Relaxed structures: BaCoS2O8

One point defect at a time was put into BaCoS2O8: S vacancy; Co vacancy; Ba vacancy. The perfect cell has 48 atoms. Its lattice was held, and the atoms relaxed.

BaCoS2O8 (R-3), spin-polarized, relaxed in r2SCAN+rVV10:
{"group": "R-3", "cell": {"a": 4.871, "c": 21.644}, "sites": [["Ba", "3a", 0, 0, 0], ["Co", "3b", 0, 0, 0.5], ["O", "6c", 0, 0, 0.3122], ["O", "18f", 0.0137, 0.2965, 0.2229], ["S", "6c", 0, 0, 0.2435]]}

A neutral Co vacancy in BaCoS2O8 (R-3), 48-atom cell, spin-polarized, relaxed in r2SCAN:
{"group": "R-3", "cell": {"a": 9.79, "c": 21.947}, "sites": [["Ba", "3b", 0, 0, 0.5], ["Ba", "9d", 0, 0.5, 0.5], ["Co", "9e", 0, 0.5, 0], ["O", "6c", 0, 0, 0.1902], ["O", "18f", 0.0082, 0.8191, 0.6118], ["O", "18f", 0.0112, 0.5006, 0.1904], ["O", "18f", 0.0137, 0.8633, 0.2782], ["O", "18f", 0.0147, 0.3704, 0.2817], ["O", "18f", 0.0205, 0.1901, 0.0588], ["S", "6c", 0, 0, 0.2577], ["S", "18f", 0.0008, 0.5066, 0.2582]]}

A neutral Co vacancy in BaCoS2O8 (R-3), 48-atom cell, spin-polarized, relaxed in PBEsol:
{"group": "R-3", "cell": {"a": 9.726, "c": 21.866}, "sites": [["Ba", "3b", 0, 0, 0.5], ["Ba", "9d", 0, 0.5, 0.5], ["Co", "9e", 0, 0.5, 0], ["O", "6c", 0, 0, 0.1895], ["O", "18f", 0.0083, 0.8223, 0.6111], ["O", "18f", 0.0112, 0.4972, 0.1895], ["O", "18f", 0.013, 0.861, 0.2781], ["O", "18f", 0.0137, 0.3667, 0.282], ["O", "18f", 0.0196, 0.1892, 0.0593], ["S", "6c", 0, 0, 0.2576], ["S", "18f", 0.0014, 0.5058, 0.2579]]}

A neutral Co vacancy in BaCoS2O8 (R-3), 48-atom cell, spin-polarized, relaxed in r2SCAN+rVV10:
{"group": "R-3", "cell": {"a": 9.743, "c": 21.644}, "sites": [["Ba", "3b", 0, 0, 0.5], ["Ba", "9d", 0, 0.5, 0.5], ["Co", "9e", 0, 0.5, 0], ["O", "6c", 0, 0, 0.1889], ["O", "18f", 0.0089, 0.8205, 0.6116], ["O", "18f", 0.009, 0.501, 0.1889], ["O", "18f", 0.0113, 0.8613, 0.2781], ["O", "18f", 0.014, 0.3682, 0.2806], ["O", "18f", 0.0202, 0.189, 0.0581], ["S", "6c", 0, 0, 0.2572], ["S", "18f", 0.0002, 0.4941, 0.7423]]}

A neutral Ba vacancy in BaCoS2O8 (R-3), 48-atom cell, spin-polarized, relaxed in r2SCAN:
{"group": "R-3", "cell": {"a": 9.79, "c": 21.947}, "sites": [["Ba", "9e", 0, 0.5, 0], ["Co", "3b", 0, 0, 0.5], ["Co", "9d", 0, 0.5, 0.5], ["O", "6c", 0, 0, 0.3092], ["O", "18f", 0.0055, 0.4973, 0.3086], ["O", "18f", 0.0092, 0.8607, 0.7788], ["O", "18f", 0.0144, 0.8133, 0.1148], ["O", "18f", 0.0158, 0.3659, 0.7781], ["O", "18f", 0.0291, 0.1814, 0.5531], ["S", "6c", 0, 0, 0.2417], ["S", "18f", 0.0006, 0.5029, 0.758]]}

A neutral Ba vacancy in BaCoS2O8 (R-3), 48-atom cell, spin-polarized, relaxed in PBEsol:
{"group": "R-3", "cell": {"a": 9.726, "c": 21.866}, "sites": [["Ba", "9e", 0, 0.5, 0], ["Co", "3b", 0, 0, 0.5], ["Co", "9d", 0, 0.5, 0.5], ["O", "6c", 0, 0, 0.3102], ["O", "18f", 0.0063, 0.4976, 0.3093], ["O", "18f", 0.0086, 0.8585, 0.7785], ["O", "18f", 0.0142, 0.8159, 0.1149], ["O", "18f", 0.0145, 0.3187, 0.111], ["O", "18f", 0.0269, 0.1799, 0.553], ["S", "6c", 0, 0, 0.242], ["S", "18f", 0.0006, 0.5024, 0.758]]}

A neutral Ba vacancy in BaCoS2O8 (R-3), 48-atom cell, spin-polarized, relaxed in r2SCAN+rVV10:
{"group": "R-3", "cell": {"a": 9.743, "c": 21.644}, "sites": [["Ba", "9e", 0, 0.5, 0], ["Co", "3b", 0, 0, 0.5], ["Co", "9d", 0, 0.5, 0.5], ["O", "6c", 0, 0, 0.3109], ["O", "18f", 0.0037, 0.4971, 0.3105], ["O", "18f", 0.0077, 0.8592, 0.7784], ["O", "18f", 0.0141, 0.8155, 0.1142], ["O", "18f", 0.0147, 0.3642, 0.7776], ["O", "18f", 0.0281, 0.182, 0.5539], ["S", "6c", 0, 0, 0.2424], ["S", "18f", 0.0016, 0.5031, 0.757]]}
